Orthorhombic Si3CSn2 from first principles

The starting structure is that of Si (Fd-3m), with 1/6 of the Si replaced by C and 1/3 of the Si replaced by Sn in one ordered arrangement.

Structure relaxed by PBEsol in the program VASP.

Computing times, on virtual CPUs of a shared server
Method | k-points | One run
PBEsol (VASP) | 9×9×9 | not given
rSCAN (GPAW) | 9×9×9 | 8.7 min on 8 CPUs
One run is the wall time to compute the 6-atom cell from scratch, at fixed geometry with those k-points, plus any analysis of its bands, orbitals and charges, which differs between methods.

The density of states is a broadened average over interpolated bands, and can be 20% or more from the value at the Fermi level itself. The formation energy's elemental references include diamond-cubic C.

{"space_group": "Imm2 (No. 44)", "abc_angstrom": [3.725, 11.79, 5.494], "angles": [90, 90, 90], "sites": [["C", "2a", 0, 0, 0.4651], ["Si", "2b", 0.5, 0, 0.3028], ["Si", "4d", 0, 0.3489, 0.5273], ["Sn", "4d", 0, 0.1478, 0.7137]]}

Formation energy (eV/atom): PBEsol gives 0.435
Volume per atom (Å³): PBEsol gives 20.10
Density of states at E_F (states/eV per atom): PBEsol gives 0.14

It has no band gap in PBEsol, and the states at the Fermi level are mainly Si p and Sn p. The machine-learned potential MACE-MPA-0 has no result, as it relaxes the parent to another structure.

In PBEsol it is unstable against its elements.